Crystal record: InScAl2S6 (Cm)

InScAl2S6 was modelled from InGaAl2O6 (Cm; itself made from Ga2O3 by substitution) by replacing Ga by Sc, then replacing O by S.

r2SCAN: meta-GGA DFT (VASP), gave the structure
HSEsol: hybrid DFT (VASP), at the r2SCAN geometry
PBEsol: plane-wave DFT (Quantum ESPRESSO), relaxed for itself

Computing times, on virtual CPUs of a shared Intel Xeon server
Method | k-points | One run
r2SCAN (VASP) | 6×3×6 | not given
r2SCAN (GPAW) | 6×3×6 | 42 min on 8 CPUs
PBEsol (Quantum ESPRESSO) | 6×3×6 | not given
LAK (VASP) | 6×3×6 | not given
HSEsol (VASP) | 4×2×4 | not given
One run is the wall time to compute the 10-atom cell from scratch, at fixed geometry with those k-points, plus any analysis of its bands, orbitals and charges, which differs between methods.

The formation energy's elemental references include the S8 molecule.

The crystal is monoclinic (Cm). Its primitive cell in JSON:
{"lattice_angstrom": [[0.0, 3.753, 0.0], [-1.5882, 0.0, 7.0706], [7.8374, -1.8765, 0.1706]], "species": ["S", "S", "S", "S", "S", "S", "Al", "Al", "Sc", "In"], "fractional": [[0.4919, 0.2209, 0.9838], [0.4903, 0.6995, 0.9806], [0.1817, 0.5866, 0.3633], [0.8326, 0.4409, 0.6653], [0.8316, 0.8945, 0.6633], [0.183, 0.116, 0.3661], [0.3387, 0.691, 0.6773], [0.9078, 0.1964, 0.8156], [0.6609, 0.3331, 0.3218], [0.0814, 0.8212, 0.1628]]}

Band gap (eV): r2SCAN gives 1.78, HSEsol gives 2.38, PBEsol gives 1.41
Formation energy (eV/atom): r2SCAN gives −1.309, PBEsol gives −1.135
Volume per atom (Å³): r2SCAN gives 20.90, PBEsol gives 20.37
Harmonic-mean electron mass (m_e): r2SCAN gives 0.459

In r2SCAN the gap is indirect; the valence edge is mainly S p; the conduction edge is mainly Sc d.

At 0 K, the machine-learned potential MACE-MPA-0+D3(BJ) finds no imaginary vibration in a supercell of 20 atoms.